Crystal record: MgZnGa4Se6Te2 (C2)

MgZnGa4Se6Te2 was built from MgGa2Se3Te (P1) by rearranging the Se and Te atoms into a pattern of space group C2, then replacing 50% of the Mg by Zn in an ordered pattern.

How was it computed?
The geometry is from HSE06 (VASP, 450 eV cutoff) under symmetry constraints. Values from r2SCAN (VASP) follow a separate relaxation.

Computing times, on virtual CPUs of a shared Intel Xeon server
Method | k-points | One run
HSE06 (VASP) | 3×3×2 | not given
r2SCAN (VASP) | 4×4×3 | not given
SCAN (GPAW) | 4×4×3 | 6.7 min on 4 CPUs
TASK (GPAW) | 4×4×3 | 6.4 min on 2 CPUs
HSE12 (VASP) | 3×3×2 | not given
One run is the wall time to compute the 14-atom cell from scratch, at fixed geometry with those k-points, plus any analysis of its bands, orbitals and charges, which differs between methods. Semilocal runs correct the energies, forces and stresses of HSE06 (VASP) and HSE12 (VASP) for a coarse k-mesh, and a single run's time leaves them out.

Spin-orbit coupling is left out of the properties listed below, though the crystal holds Te. The HSE06 k-mesh is coarse, which can put its gap about 0.05 eV off.

Where are the atoms?
The crystal is monoclinic (C2). Its primitive cell in POSCAR format:
MgZnGa4Se6Te2
1.0
2.9622 -2.7611 5.5802
-2.9372 2.7735 5.5873
-5.7356 -5.9031 0.0193
Zn Mg Ga Se Te
1 1 4 6 2
Direct
0.0007 0.999 0.9995
0.4911 0.4893 0.4995
0.0037 0.5059 0.7527
0.5076 0.002 0.2463
0.4987 0.4969 0.9995
0.0051 0.0033 0.4995
0.1281 0.614 0.0029
0.6338 0.1021 0.4988
0.1278 0.1319 0.7452
0.1336 0.1261 0.2538
0.6157 0.1263 0.9961
0.1038 0.6321 0.5002
0.6751 0.6102 0.2426
0.6119 0.6733 0.7564

What does the calculation predict?
Property | HSE06 | r2SCAN
Band gap (eV) | 1.86 | 1.36
Formation energy (eV/atom) | −0.741 | −0.735
Volume per atom (Å³) | 26.55 | 26.57

In HSE06 the gap is direct in this ordered cell; the valence edge is mainly Te p and Se p. PBEsol in the program GPAW disagrees on the band gap, giving 0.87 eV. Local-orbital LDA in the program SIESTA disagrees on the band gap, giving 0.88 eV.

What is known of its stability?
At 0 K, the machine-learned potential PET-OMat-S finds no imaginary vibration in a supercell of 56 atoms. Its HSE06 energy of mixing from MgGa2Se3Te and ZnGa2Se3Te in the C2 structure is +16 meV/atom.